Relaxed structures: PtNi2Al3

A uniaxial stress strained PtNi2Al3 along [100]. Positive strain is tensile. Indices refer to the conventional cell of the ordered crystal (Fmm2). The atoms and the rest of the lattice relaxed, so that the only stress is the imposed one.

PtNi2Al3 (Fmm2), unstable to distortion according to a learned potential, relaxed in r2SCAN (VASP):
{"group": "Fmm2", "cell": {"a": 4.739, "b": 8.277, "c": 8.165}, "sites": [["Al", "4a", 0, 0, 0.3169], ["Al", "8c", 0, 0.1719, 0.0151], ["Ni", "8b", 0.25, 0.25, 0.2668], ["Pt", "4a", 0, 0, 0.6192]]}

PtNi2Al3 (Fmm2), unstable to distortion according to a learned potential, relaxed in PBEsol (VASP):
{"group": "Fmm2", "cell": {"a": 4.734, "b": 8.305, "c": 8.12}, "sites": [["Al", "4a", 0, 0, 0.3202], ["Al", "8c", 0, 0.1702, 0.0129], ["Ni", "8b", 0.25, 0.25, 0.2643], ["Pt", "4a", 0, 0, 0.6255]]}

PtNi2Al3 (Fmm2), -2.4% uniaxial strain along [100], relaxed in r2SCAN (VASP):
{"group": "Fmm2", "cell": {"a": 4.625, "b": 8.339, "c": 8.211}, "sites": [["Al", "4a", 0, 0, 0.3166], ["Al", "8c", 0, 0.1685, 0.0156], ["Ni", "8b", 0.25, 0.25, 0.2673], ["Pt", "4a", 0, 0, 0.6176]]}

PtNi2Al3 (Fmm2), -2.4% uniaxial strain along [100], relaxed in PBEsol (VASP):
{"group": "Fmm2", "cell": {"a": 4.62, "b": 8.375, "c": 8.163}, "sites": [["Al", "4a", 0, 0, 0.3199], ["Al", "8c", 0, 0.1668, 0.0133], ["Ni", "8b", 0.25, 0.25, 0.2648], ["Pt", "4a", 0, 0, 0.6239]]}

PtNi2Al3 (Fmm2), -1.2% uniaxial strain along [100], relaxed in r2SCAN (VASP):
{"group": "Fmm2", "cell": {"a": 4.682, "b": 8.306, "c": 8.189}, "sites": [["Al", "4a", 0, 0, 0.3167], ["Al", "8c", 0, 0.1702, 0.0154], ["Ni", "8b", 0.25, 0.25, 0.2671], ["Pt", "4a", 0, 0, 0.6183]]}

PtNi2Al3 (Fmm2), -1.2% uniaxial strain along [100], relaxed in PBEsol (VASP):
{"group": "Fmm2", "cell": {"a": 4.677, "b": 8.337, "c": 8.143}, "sites": [["Al", "4a", 0, 0, 0.32], ["Al", "8c", 0, 0.1685, 0.0131], ["Ni", "8b", 0.25, 0.25, 0.2646], ["Pt", "4a", 0, 0, 0.6246]]}

PtNi2Al3 (Fmm2), +1.2% uniaxial strain along [100], relaxed in r2SCAN (VASP):
{"group": "Fmm2", "cell": {"a": 4.795, "b": 8.25, "c": 8.142}, "sites": [["Al", "4a", 0, 0, 0.3172], ["Al", "8c", 0, 0.1736, 0.0148], ["Ni", "8b", 0.25, 0.25, 0.2665], ["Pt", "4a", 0, 0, 0.6203]]}

PtNi2Al3 (Fmm2), +1.2% uniaxial strain along [100], relaxed in PBEsol (VASP):
{"group": "Fmm2", "cell": {"a": 4.791, "b": 8.278, "c": 8.096}, "sites": [["Al", "4a", 0, 0, 0.3204], ["Al", "8c", 0, 0.1719, 0.0125], ["Ni", "8b", 0.25, 0.25, 0.2639], ["Pt", "4a", 0, 0, 0.6266]]}

PtNi2Al3 (Fmm2), +2.4% uniaxial strain along [100], relaxed in r2SCAN (VASP):
{"group": "Fmm2", "cell": {"a": 4.852, "b": 8.227, "c": 8.117}, "sites": [["Al", "4a", 0, 0, 0.3175], ["Al", "8c", 0, 0.1753, 0.0144], ["Ni", "8b", 0.25, 0.25, 0.2661], ["Pt", "4a", 0, 0, 0.6215]]}

PtNi2Al3 (Fmm2), +2.4% uniaxial strain along [100], relaxed in PBEsol (VASP):
{"group": "Fmm2", "cell": {"a": 4.847, "b": 8.254, "c": 8.07}, "sites": [["Al", "4a", 0, 0, 0.3208], ["Al", "8c", 0, 0.1736, 0.0121], ["Ni", "8b", 0.25, 0.25, 0.2635], ["Pt", "4a", 0, 0, 0.6281]]}

PtNi2Al3 (Fmm2), +2.4% uniaxial strain along [100], other dimensions held, relaxed in r2SCAN (VASP):
{"group": "Fmm2", "cell": {"a": 4.852, "b": 8.276, "c": 8.165}, "sites": [["Al", "4a", 0, 0, 0.3172], ["Al", "8c", 0, 0.1756, 0.0148], ["Ni", "8b", 0.25, 0.25, 0.2662], ["Pt", "4a", 0, 0, 0.6207]]}

PtNi2Al3 (Fmm2), +2.4% uniaxial strain along [100], other dimensions held, relaxed in PBEsol (VASP):
{"group": "Fmm2", "cell": {"a": 4.847, "b": 8.305, "c": 8.12}, "sites": [["Al", "4a", 0, 0, 0.3207], ["Al", "8c", 0, 0.1738, 0.0124], ["Ni", "8b", 0.25, 0.25, 0.2636], ["Pt", "4a", 0, 0, 0.6274]]}
